Relaxed structures: Co21Ga2B6

Hydrostatic pressure was applied to Co21Ga2B6. The atoms and the lattice relaxed at each pressure.

Co21Ga2B6 (Fm-3m), spin-polarized, relaxed in r2SCAN (VASP):
{"group": "Fm-3m", "cell": {"a": 10.395}, "sites": [["B", "24e", 0, 0, 0.2778], ["Co", "4a", 0, 0, 0], ["Co", "32f", 0.1182, 0.1182, 0.3818], ["Co", "48h", 0, 0.1702, 0.1702], ["Ga", "8c", 0.25, 0.25, 0.25]]}

Co21Ga2B6 (Fm-3m), spin-polarized, relaxed in PBEsol (GPAW):
{"group": "Fm-3m", "cell": {"a": 10.35}, "sites": [["B", "24e", 0, 0, 0.277], ["Co", "4a", 0, 0, 0], ["Co", "32f", 0.1181, 0.1181, 0.3819], ["Co", "48h", 0, 0.1683, 0.1683], ["Ga", "8c", 0.25, 0.25, 0.25]]}

Co21Ga2B6 (Fm-3m), at 2 GPa, spin-polarized, relaxed in r2SCAN (VASP):
{"group": "Fm-3m", "cell": {"a": 10.366}, "sites": [["B", "24e", 0, 0, 0.2779], ["Co", "4a", 0, 0, 0], ["Co", "32f", 0.1182, 0.1182, 0.3818], ["Co", "48h", 0, 0.1702, 0.1702], ["Ga", "8c", 0.25, 0.25, 0.25]]}

Co21Ga2B6 (Fm-3m), at 2 GPa, spin-polarized, relaxed in PBEsol (GPAW):
{"group": "Fm-3m", "cell": {"a": 10.322}, "sites": [["B", "24e", 0, 0, 0.2768], ["Co", "4a", 0, 0, 0], ["Co", "32f", 0.1181, 0.1181, 0.3819], ["Co", "48h", 0, 0.1683, 0.1683], ["Ga", "8c", 0.25, 0.25, 0.25]]}

Co21Ga2B6 (Fm-3m), at 4 GPa, spin-polarized, relaxed in r2SCAN (VASP):
{"group": "Fm-3m", "cell": {"a": 10.338}, "sites": [["B", "24e", 0, 0, 0.2777], ["Co", "4a", 0, 0, 0], ["Co", "32f", 0.1183, 0.1183, 0.3817], ["Co", "48h", 0, 0.1701, 0.1701], ["Ga", "8c", 0.25, 0.25, 0.25]]}

Co21Ga2B6 (Fm-3m), at 4 GPa, spin-polarized, relaxed in PBEsol (GPAW):
{"group": "Fm-3m", "cell": {"a": 10.294}, "sites": [["B", "24e", 0, 0, 0.2767], ["Co", "4a", 0, 0, 0], ["Co", "32f", 0.1181, 0.1181, 0.3819], ["Co", "48h", 0, 0.1684, 0.1684], ["Ga", "8c", 0.25, 0.25, 0.25]]}

Co21Ga2B6 (Fm-3m), at 8 GPa, spin-polarized, relaxed in r2SCAN (VASP):
{"group": "Fm-3m", "cell": {"a": 10.286}, "sites": [["B", "24e", 0, 0, 0.2776], ["Co", "4a", 0, 0, 0], ["Co", "32f", 0.1183, 0.1183, 0.3817], ["Co", "48h", 0, 0.1701, 0.1701], ["Ga", "8c", 0.25, 0.25, 0.25]]}

Co21Ga2B6 (Fm-3m), at 8 GPa, spin-polarized, relaxed in PBEsol (GPAW):
{"group": "Fm-3m", "cell": {"a": 10.243}, "sites": [["B", "24e", 0, 0, 0.2764], ["Co", "4a", 0, 0, 0], ["Co", "32f", 0.1182, 0.1182, 0.3818], ["Co", "48h", 0, 0.1685, 0.1685], ["Ga", "8c", 0.25, 0.25, 0.25]]}
